Relaxed structures: GaAlO3

Films of GaAlO3 with (100) faces were cut to different thicknesses. Each has the bulk's composition, and bare surfaces. Indices refer to the conventional cell of the ordered crystal (C2/m). The in-plane lattice was held at the bulk's, and all atoms relaxed.

The (100) surface of GaAlO3 (C2/m), 6.0 Å film, relaxed in PBE:
10
Lattice="3.0232 0 0 0 5.7609 0 0 0 17.1038" pbc="T T F"
O 1.512 1.581 6.546
O 1.512 4.134 6.546
Ga 0 2.858 6.839
Al 1.512 5.738 7.355
O 0 5.738 8.309
O 0 2.858 8.795
Al 1.512 2.858 9.748
Ga 0 5.738 10.264
O 1.512 1.254 10.558
O 1.512 4.462 10.558

The (100) surface of GaAlO3 (C2/m), 11.9 Å film, relaxed in PBE:
20
Lattice="3.0232 0 0 0 5.7609 0 0 0 23.0734" pbc="T T F"
O 1.512 4.133 6.546
O 1.512 1.561 6.568
Ga 0 2.85 6.812
Al 1.512 5.722 7.405
O 0 5.707 8.371
O 0 2.875 8.754
Al 1.512 2.839 9.682
Ga 0 0.023 10.378
O 1.512 1.262 10.485
O 1.512 4.39 10.598
O 0 5.623 12.476
O 0 2.991 12.588
Ga 1.512 4.229 12.696
Al 0 1.413 13.391
O 1.512 1.377 14.319
O 1.512 4.307 14.703
Al 0 4.291 15.668
Ga 1.512 1.402 16.262
O 0 0.12 16.528
O 0 2.691 16.505

The (100) surface of GaAlO3 (C2/m), 17.9 Å film, relaxed in PBE:
30
Lattice="3.0232 0 0 0 5.7609 0 0 0 29.043" pbc="T T F"
O 1.512 4.135 6.544
O 1.512 1.561 6.569
Ga 0 2.852 6.807
Al 1.512 5.723 7.409
O 0 5.705 8.375
O 0 2.879 8.749
Al 1.512 2.839 9.673
Ga 0 0.034 10.387
O 1.512 1.262 10.473
O 1.512 4.383 10.604
O 0 5.627 12.475
O 0 2.966 12.613
Ga 1.512 4.214 12.67
Al 0 1.396 13.446
O 1.512 1.345 14.387
O 1.512 4.325 14.656
Al 0 4.274 15.597
Ga 1.512 1.456 16.373
O 0 2.704 16.43
O 0 0.043 16.568
O 1.512 1.286 18.439
O 1.512 4.407 18.57
Ga 0 5.636 18.655
Al 1.512 2.831 19.37
O 0 2.79 20.294
O 0 5.726 20.668
Al 1.512 5.708 21.634
Ga 0 2.818 22.236
O 1.512 1.535 22.499
O 1.512 4.108 22.474
